Relaxed structures: VO2

Films of VO2 with (001) faces were cut to different thicknesses. Each has the bulk's composition, and bare surfaces. The in-plane lattice was held at the bulk's, and all atoms relaxed.

The (001) surface of VO2 (Pnma), 4.2 Å film, spin-polarized, relaxed in PBEsol (VASP):
6
Lattice="5.8746 0 0 0 3.7965 0 0 0 15.7404" pbc="T T F"
O 5.867 0.949 6.484
V 5.867 2.847 6.908
O 1.461 2.847 7.87
O 4.398 2.847 7.87
V 2.93 2.847 8.832
O 2.93 0.949 9.256

The (001) surface of VO2 (Pnma), 8.4 Å film, spin-polarized, relaxed in PBEsol (VASP):
12
Lattice="5.8746 0 0 0 3.7965 0 0 0 19.9346" pbc="T T F"
O 5.873 0.949 6.483
V 5.872 2.847 6.91
O 1.45 2.847 7.899
O 4.416 2.847 7.895
V 2.935 2.847 8.836
O 2.935 0.949 9.227
O 2.939 2.847 10.708
V 2.94 0.949 11.098
O 1.459 0.949 12.04
O 4.424 0.949 12.036
V 0.002 0.949 13.025
O 0.002 2.847 13.452

The (001) surface of VO2 (Pnma), 12.6 Å film, spin-polarized, relaxed in PBEsol (VASP):
18
Lattice="5.8746 0 0 0 3.7965 0 0 0 24.1288" pbc="T T F"
O 5.871 0.949 6.477
V -0.001 2.847 6.905
O 1.463 2.847 7.882
O 4.425 2.847 7.902
V 2.937 2.847 8.833
O 2.935 0.949 9.226
O 2.927 2.847 10.695
V 2.928 0.949 11.101
O 1.457 0.949 12.062
O 4.395 0.949 12.067
V 5.866 0.949 13.028
O 5.865 2.847 13.434
O 5.872 0.949 14.903
V 0 2.847 15.296
O 1.487 2.847 16.227
O 4.4 2.847 16.247
V 2.937 2.847 17.224
O 2.934 0.949 17.652

The (001) surface of VO2 (Pnma), 16.8 Å film, spin-polarized, relaxed in PBEsol (VASP):
24
Lattice="5.8746 0 0 0 3.7965 0 0 0 28.323" pbc="T T F"
O 0.032 0.949 6.477
V 0.035 2.847 6.902
O 1.506 2.847 7.872
O 4.471 2.847 7.913
V 2.973 2.847 8.83
O 2.971 0.949 9.224
O 2.934 2.847 10.694
V 2.933 0.949 11.098
O 1.456 0.949 12.051
O 4.388 0.949 12.079
V 5.869 0.949 13.026
O 5.872 2.847 13.435
O 0.003 0.949 14.888
V 0.006 2.847 15.297
O 1.487 2.847 16.244
O 4.418 2.847 16.272
V 2.942 2.847 17.225
O 2.941 0.949 17.629
O 2.903 2.847 19.099
V 2.901 0.949 19.493
O 1.403 0.949 20.41
O 4.368 0.949 20.451
V 5.839 0.949 21.421
O 5.842 2.847 21.846
